Relaxed structures: Ni2Zr2Ge3

In Ni2Zr2Ge3, one Ni atom in 8 was replaced by Mn or Au. All runs used one cell of 28 atoms, in which the atoms and the lattice relaxed.

Ni2Zr2Ge3 (P21/m), relaxed in r2SCAN:
{"group": "P2_1/m", "cell": {"a": 3.947, "b": 6.554, "c": 8.74, "beta": 103.05}, "sites": [["Ge", "2e", 0.2184, 0.25, 0.4369], ["Ge", "4f", 0.4311, 0.0525, 0.8623], ["Ni", "4f", 0.3014, 0.5514, 0.6027], ["Zr", "2e", 0.0491, 0.25, 0.0983], ["Zr", "2e", 0.157, 0.75, 0.314]]}

Ni2Zr2Ge3 (P21/m), relaxed in PBEsol:
{"group": "P2_1/m", "cell": {"a": 3.921, "b": 6.511, "c": 8.695, "beta": 103.03}, "sites": [["Ge", "2e", 0.2186, 0.25, 0.4374], ["Ge", "4f", 0.4312, 0.0529, 0.8624], ["Ni", "4f", 0.3016, 0.5521, 0.603], ["Zr", "2e", 0.0494, 0.25, 0.0989], ["Zr", "2e", 0.1564, 0.75, 0.3128]]}

Ni2Zr2Ge3 (P21/m), relaxed in HSE06:
{"group": "P2_1/m", "cell": {"a": 3.947, "b": 6.518, "c": 8.732, "beta": 103.06}, "sites": [["Ge", "2e", 0.219, 0.25, 0.4381], ["Ge", "4f", 0.4314, 0.0541, 0.8627], ["Ni", "4f", 0.303, 0.552, 0.6059], ["Zr", "2e", 0.0495, 0.25, 0.0992], ["Zr", "2e", 0.1579, 0.75, 0.3158]]}

Ni2Zr2Ge3 (P21/m), relaxed in HISS:
{"group": "P2_1/m", "cell": {"a": 3.938, "b": 6.477, "c": 8.695, "beta": 103.08}, "sites": [["Ge", "2e", 0.2191, 0.25, 0.4383], ["Ge", "4f", 0.4318, 0.0555, 0.8634], ["Ni", "4f", 0.3038, 0.5521, 0.6075], ["Zr", "2e", 0.0498, 0.25, 0.0998], ["Zr", "2e", 0.1585, 0.75, 0.317]]}

Mn substituting for Ni in Ni2Zr2Ge3 (P21/m), 1 in 8, relaxed in r2SCAN:
28
Lattice="-3.9277 0.0039 6.5921 -3.9275 -0.0037 -6.592 -1.9636 -8.5218 -0.0049" pbc="T T T"
Ge -3.908 -3.73 -4.973
Zr -3.886 -0.85 -4.956
Zr -5.894 -5.844 -4.932
Ni -5.889 -3.411 -3.679
Ge -3.927 -7.349 -3.629
Ni -3.932 -5.124 -2.972
Ge -5.893 -1.184 -3.001
Zr -5.888 -7.707 -1.653
Ge -5.894 -4.796 -1.643
Zr -3.977 -2.684 -1.6
Ni -3.925 -5.172 -0.351
Ge -5.891 -1.142 -0.378
Ni -7.862 -5.165 -0.346
Ge -1.964 -1.179 -0.337
Mn -5.892 -3.365 0.307
Ni -1.963 -3.396 0.336
Ge -7.848 -7.353 0.368
Ge -3.931 -7.366 0.374
Zr -5.887 -5.824 1.627
Ge -3.945 -3.73 1.615
Zr -3.972 -0.856 1.645
Ge -3.926 -7.335 2.965
Ni -5.89 -3.374 2.972
Ni -3.925 -5.109 3.619
Ge -5.892 -1.174 3.674
Ge -5.891 -4.76 4.935
Zr -5.893 -7.646 4.951
Zr -3.879 -2.678 4.994

Mn substituting for Ni in Ni2Zr2Ge3 (P21/m), 1 in 8, relaxed in PBEsol:
28
Lattice="-3.8991 0.0023 6.55 -3.899 -0.0018 -6.55 -1.949 -8.4792 -0.0027" pbc="T T T"
Zr -5.851 -5.822 -4.898
Ge -3.879 -3.708 -4.936
Zr -3.855 -0.846 -4.924
Ni -5.847 -3.39 -3.653
Ge -3.895 -7.313 -3.61
Ni -3.901 -5.101 -2.951
Ge -5.849 -1.175 -2.979
Zr -5.842 -7.669 -1.64
Ge -5.85 -4.776 -1.634
Zr -3.947 -2.665 -1.595
Ge -5.848 -1.135 -0.38
Ni -7.805 -5.132 -0.344
Ni -3.895 -5.145 -0.35
Ge -1.95 -1.177 -0.332
Ni -1.949 -3.381 0.338
Mn -5.848 -3.346 0.305
Ge -7.789 -7.313 0.367
Ge -3.904 -7.33 0.377
Zr -5.844 -5.801 1.617
Ge -3.916 -3.711 1.609
Zr -3.946 -0.856 1.633
Ge -3.901 -7.299 2.948
Ni -5.847 -3.351 2.951
Ni -3.899 -5.087 3.6
Ge -5.849 -1.165 3.658
Zr -5.852 -7.612 4.925
Ge -5.849 -4.737 4.903
Zr -3.852 -2.66 4.957

Mn substituting for Ni in Ni2Zr2Ge3 (P21/m), 1 in 8, relaxed in HSE06:
28
Lattice="-3.9227 0.0042 6.5653 -3.9228 -0.0039 -6.5654 -1.9611 -8.5073 -0.0053" pbc="T T T"
Ge -3.904 -3.73 -4.955
Zr -5.886 -5.823 -4.914
Zr -3.888 -0.848 -4.937
Ni -5.882 -3.39 -3.664
Ge -3.921 -7.338 -3.624
Ni -3.926 -5.133 -2.957
Ge -5.886 -1.179 -2.977
Zr -5.878 -7.696 -1.648
Ge -5.886 -4.789 -1.64
Zr -3.975 -2.688 -1.581
Ni -3.923 -5.181 -0.351
Ge -5.884 -1.143 -0.377
Ni -7.847 -5.177 -0.345
Ge -1.961 -1.168 -0.35
Mn -5.884 -3.363 0.298
Ni -1.961 -3.357 0.341
Ge -3.926 -7.353 0.378
Ge -7.84 -7.346 0.37
Zr -5.881 -5.803 1.615
Ge -3.939 -3.729 1.606
Zr -3.961 -0.854 1.639
Ge -3.922 -7.325 2.946
Ni -5.882 -3.355 2.948
Ni -3.92 -5.116 3.605
Ge -5.885 -1.173 3.661
Zr -5.889 -7.617 4.933
Ge -5.883 -4.739 4.921
Zr -3.871 -2.683 4.985

Au substituting for Ni in Ni2Zr2Ge3 (P21/m), 1 in 8, relaxed in r2SCAN:
28
Lattice="-3.9673 -0.032 6.6198 -3.9672 0.0332 -6.6198 -1.9824 -8.567 0.043" pbc="T T T"
Zr -3.94 -0.8 -4.997
Zr -5.962 -5.894 -4.932
Ge -4.037 -3.764 -4.821
Ge -3.966 -7.381 -3.64
Ni -5.955 -3.424 -3.559
Ge -5.951 -1.187 -3.057
Ni -3.936 -5.194 -2.902
Ge -5.948 -4.896 -1.692
Zr -3.942 -2.66 -1.727
Zr -5.924 -7.725 -1.642
Ge -5.954 -0.983 -0.513
Ni -3.964 -5.171 -0.297
Ni -7.939 -5.101 -0.296
Ge -1.983 -1.207 -0.337
Ge -3.971 -7.403 0.372
Ge -7.924 -7.307 0.373
Ni -1.988 -3.406 0.406
Au -5.947 -3.277 0.388
Zr -3.994 -0.837 1.621
Zr -5.935 -5.926 1.735
Ge -3.898 -3.809 1.792
Ge -3.965 -7.42 2.995
Ni -5.947 -3.457 3.052
Ge -5.95 -1.19 3.635
Ni -3.999 -5.235 3.726
Zr -3.993 -2.69 4.896
Zr -5.972 -7.738 4.978
Ge -5.954 -4.841 5.044

Au substituting for Ni in Ni2Zr2Ge3 (P21/m), 1 in 8, relaxed in PBEsol:
28
Lattice="-3.942 -0.0336 6.5698 -3.9416 0.0352 -6.5695 -1.9691 -8.5258 0.0453" pbc="T T T"
Zr -3.907 -0.796 -4.975
Zr -5.923 -5.87 -4.893
Ge -4.008 -3.746 -4.771
Ge -3.94 -7.349 -3.623
Ni -5.918 -3.436 -3.521
Ge -5.912 -1.198 -3.064
Ni -3.909 -5.179 -2.862
Ge -5.91 -4.878 -1.653
Zr -3.921 -2.638 -1.71
Zr -5.883 -7.691 -1.635
Ge -5.917 -0.966 -0.539
Ni -7.884 -5.06 -0.281
Ni -3.941 -5.142 -0.286
Ge -1.97 -1.194 -0.349
Ge -3.944 -7.367 0.373
Ge -7.872 -7.265 0.366
Ni -1.974 -3.372 0.421
Au -5.909 -3.233 0.4
Zr -3.975 -0.837 1.593
Zr -5.896 -5.901 1.718
Ge -3.876 -3.798 1.786
Ge -3.938 -7.389 2.969
Ni -5.908 -3.451 3.034
Ge -5.911 -1.191 3.604
Ni -3.975 -5.219 3.716
Zr -5.935 -7.694 4.934
Zr -3.963 -2.669 4.864
Ge -5.916 -4.811 5.024

Au substituting for Ni in Ni2Zr2Ge3 (P21/m), 1 in 8, relaxed in HSE06:
28
Lattice="-3.9615 -0.0326 6.5856 -3.9616 0.0329 -6.5856 -1.9805 -8.5643 0.043" pbc="T T T"
Zr -3.936 -0.811 -4.974
Zr -5.953 -5.878 -4.908
Ge -4.031 -3.779 -4.782
Ge -3.962 -7.396 -3.644
Ni -5.947 -3.365 -3.559
Ge -5.942 -1.169 -3.02
Ni -3.926 -5.241 -2.881
Ge -5.939 -4.872 -1.71
Zr -3.941 -2.674 -1.718
Zr -5.914 -7.713 -1.634
Ge -5.943 -0.983 -0.503
Ni -3.97 -5.185 -0.293
Ni -7.916 -5.099 -0.289
Ge -1.982 -1.202 -0.346
Ge -3.967 -7.398 0.374
Ge -7.913 -7.293 0.36
Ni -1.987 -3.38 0.404
Au -5.937 -3.271 0.393
Zr -3.986 -0.849 1.611
Zr -5.93 -5.916 1.734
Ge -3.894 -3.826 1.797
Ge -3.958 -7.425 2.962
Ni -5.939 -3.43 3.035
Ge -5.943 -1.191 3.629
Ni -3.997 -5.278 3.718
Zr -3.982 -2.702 4.874
Zr -5.968 -7.738 4.952
Ge -5.947 -4.831 5.018

Au substituting for Ni in Ni2Zr2Ge3 (P21/m), 1 in 8, relaxed in HISS:
28
Lattice="-3.9499 -0.0335 6.5515 -3.95 0.0332 -6.5516 -1.9753 -8.5274 0.0437" pbc="T T T"
Zr -5.936 -5.842 -4.884
Zr -3.927 -0.815 -4.943
Ge -4.02 -3.764 -4.758
Ge -3.952 -7.372 -3.633
Ni -5.929 -3.326 -3.549
Ge -5.925 -1.152 -2.985
Ni -3.916 -5.233 -2.87
Ge -5.922 -4.844 -1.712
Zr -3.93 -2.674 -1.707
Zr -5.897 -7.674 -1.624
Ge -5.924 -0.978 -0.497
Ni -3.961 -5.174 -0.294
Ni -7.89 -5.092 -0.289
Ge -1.977 -1.192 -0.346
Ge -3.957 -7.371 0.381
Ge -7.89 -7.269 0.364
Ni -1.98 -3.36 0.395
Au -5.92 -3.256 0.391
Zr -3.972 -0.851 1.61
Zr -5.913 -5.882 1.728
Ge -3.881 -3.807 1.787
Ge -3.946 -7.398 2.939
Ni -5.922 -3.401 3.019
Ge -5.926 -1.179 3.624
Ni -3.984 -5.265 3.694
Zr -5.953 -7.704 4.929
Zr -3.971 -2.702 4.851
Ge -5.929 -4.813 4.986
